Relaxed structures: ZrSnSe4

In ZrSnSe4, one Se atom in 20 was replaced by Sb or I. All runs used one cell of 30 atoms, in which the atoms and the lattice relaxed.

I substituting for Se in ZrSnSe4 (I-4), 1 in 20, relaxed in r2SCAN:
30
Lattice="-9.0537 -3.0626 5.565 3.0248 -9.1357 5.605 9.0548 2.992 5.5294" pbc="T T T"
Sn -0.029 -0.05 0.065
Zr 0 -3.056 2.812
Se -1.53 -4.634 4.109
Se 1.579 -1.536 4.117
Se -4.524 -1.636 4.204
Sn -2.965 -3.133 5.587
Sn 2.996 -3.1 5.553
Se 1.434 -4.593 6.894
Se -1.422 -1.606 6.912
Se 4.524 -7.667 7.035
Se -4.502 -4.578 7.019
Se 4.511 -1.594 6.985
Se 7.506 1.479 7.024
Se -1.445 -7.597 7.088
Zr 2.972 -6.079 8.29
Zr -2.98 -6.07 8.414
Zr 3.009 -0.191 8.44
Se 7.533 -7.618 9.612
Se 4.456 -4.468 9.573
Se -4.496 -7.638 9.746
Se 1.481 -7.599 9.699
Se 10.594 -4.668 9.754
Se -1.486 -4.542 9.804
Se 1.473 -1.686 9.786
Sn 6.15 -5.873 10.917
Sn 0.007 -6.104 11.153
I 4.364 -7.665 12.561
Se -1.472 -7.639 12.556
Se 1.549 -4.655 12.583
Zr 0.062 -9.208 13.861

I substituting for Se in ZrSnSe4 (I-4), 1 in 20, relaxed in PBEsol:
30
Lattice="-8.6071 -2.8976 5.6321 2.8815 -8.6672 5.6692 8.608 2.8364 5.5989" pbc="T T T"
Sn -0.023 -0.042 0.051
Zr -0.012 -2.892 2.849
Se 4.28 1.319 4.063
Se -1.428 -4.544 4.159
Se 1.518 -1.345 4.151
Sn 2.86 -2.95 5.632
Sn -2.813 -2.993 5.652
Se 1.251 -4.383 7.003
Se -1.226 -1.528 7.018
Se 4.429 -7.273 7.147
Se -4.417 -4.366 7.101
Se 4.43 -1.489 7.066
Se 7.007 1.402 7.11
Se -1.225 -7.209 7.21
Zr 2.818 -5.788 8.419
Zr -2.841 -5.758 8.514
Zr 2.869 -0.159 8.51
Se 4.201 -4.107 9.713
Se 1.377 -7.345 9.82
Se -1.411 -10.098 9.907
Se -4.244 -7.38 9.872
Se 10.054 -4.298 9.86
Se -1.448 -4.166 9.909
Se 1.42 -1.706 9.871
Sn 5.897 -5.521 11.042
Sn -0.019 -5.776 11.289
I 4.075 -7.246 12.647
Se -1.536 -7.251 12.732
Se 1.58 -4.369 12.716
Zr 0.067 -8.733 14.028
